Relaxed structures: Au4In7Sb

A uniaxial stress strained Au4In7Sb along [010]. Positive strain is tensile. Indices refer to the conventional cell of the ordered crystal (Amm2). The atoms and the rest of the lattice relaxed, so that the only stress is the imposed one.

Au4In7Sb (Amm2), relaxed in r2SCAN (VASP):
{"group": "Amm2", "cell": {"a": 4.679, "b": 9.383, "c": 13.183}, "sites": [["Au", "2a", 0, 0, 0], ["Au", "2a", 0, 0, 0.4965], ["Au", "4e", 0.5, 0.2492, 0.7513], ["In", "2b", 0.5, 0, 0.1255], ["In", "2b", 0.5, 0, 0.3713], ["In", "2b", 0.5, 0, 0.8787], ["In", "4d", 0, 0.2446, 0.1253], ["In", "4d", 0, 0.2482, 0.8752], ["Sb", "2b", 0.5, 0, 0.6245]]}

Au4In7Sb (Amm2), -3% uniaxial strain along [010], relaxed in PBEsol (VASP):
{"group": "Amm2", "cell": {"a": 4.685, "b": 9.045, "c": 13.275}, "sites": [["Au", "2a", 0, 0, 0.0005], ["Au", "2a", 0, 0, 0.4972], ["Au", "4e", 0.5, 0.248, 0.7509], ["In", "2b", 0.5, 0, 0.1237], ["In", "2b", 0.5, 0, 0.3731], ["In", "2b", 0.5, 0, 0.8814], ["In", "4d", 0, 0.2453, 0.1277], ["In", "4d", 0, 0.2484, 0.8728], ["Sb", "2b", 0.5, 0, 0.6214]]}

Au4In7Sb (Amm2), -1.5% uniaxial strain along [010], relaxed in PBEsol (VASP):
{"group": "Amm2", "cell": {"a": 4.667, "b": 9.185, "c": 13.176}, "sites": [["Au", "2a", 0, 0, 0.4977], ["Au", "2a", 0, 0, 0.9999], ["Au", "4e", 0.5, 0.2487, 0.7509], ["In", "2b", 0.5, 0, 0.1245], ["In", "2b", 0.5, 0, 0.3724], ["In", "2b", 0.5, 0, 0.8796], ["In", "4d", 0, 0.2449, 0.1263], ["In", "4d", 0, 0.2489, 0.8741], ["Sb", "2b", 0.5, 0, 0.6232]]}

Au4In7Sb (Amm2), +1.5% uniaxial strain along [010], relaxed in PBEsol (VASP):
{"group": "Amm2", "cell": {"a": 4.629, "b": 9.465, "c": 13.016}, "sites": [["Au", "2a", 0, 0, 0.4987], ["Au", "2a", 0, 0, 0.999], ["Au", "4e", 0.5, 0.2497, 0.2508], ["In", "2b", 0.5, 0, 0.1257], ["In", "2b", 0.5, 0, 0.3713], ["In", "2b", 0.5, 0, 0.8765], ["In", "4d", 0, 0.244, 0.1243], ["In", "4d", 0, 0.2497, 0.8762], ["Sb", "2b", 0.5, 0, 0.6263]]}

Au4In7Sb (Amm2), +3% uniaxial strain along [010], relaxed in PBEsol (VASP):
{"group": "Amm2", "cell": {"a": 4.605, "b": 9.605, "c": 12.944}, "sites": [["Au", "2a", 0, 0, 0.4992], ["Au", "2a", 0, 0, 0.9986], ["Au", "4e", 0.5, 0.2489, 0.2507], ["In", "2b", 0.5, 0, 0.1262], ["In", "2b", 0.5, 0, 0.3707], ["In", "2b", 0.5, 0, 0.8752], ["In", "4d", 0, 0.2435, 0.1234], ["In", "4d", 0, 0.25, 0.8771], ["Sb", "2b", 0.5, 0, 0.6278]]}

Au4In7Sb (Amm2), +3% uniaxial strain along [010], relaxed in r2SCAN (VASP):
{"group": "Amm2", "cell": {"a": 4.636, "b": 9.664, "c": 13.026}, "sites": [["Au", "2a", 0, 0, 0.4984], ["Au", "2a", 0, 0, 0.9983], ["Au", "4e", 0.5, 0.2482, 0.2511], ["In", "2b", 0.5, 0, 0.1258], ["In", "2b", 0.5, 0, 0.3707], ["In", "2b", 0.5, 0, 0.8751], ["In", "4d", 0, 0.2428, 0.1236], ["In", "4d", 0, 0.2495, 0.8772], ["Sb", "2b", 0.5, 0, 0.6279]]}

Au4In7Sb (Amm2), +3% uniaxial strain along [010], other dimensions held, relaxed in PBEsol (VASP):
{"group": "Amm2", "cell": {"a": 4.649, "b": 9.605, "c": 13.096}, "sites": [["Au", "2a", 0, 0, 0.499], ["Au", "2a", 0, 0, 0.9988], ["Au", "4e", 0.5, 0.2492, 0.2507], ["In", "2b", 0.5, 0, 0.1259], ["In", "2b", 0.5, 0, 0.3712], ["In", "2b", 0.5, 0, 0.8758], ["In", "4d", 0, 0.2439, 0.124], ["In", "4d", 0, 0.25, 0.3765], ["Sb", "2b", 0.5, 0, 0.627]]}
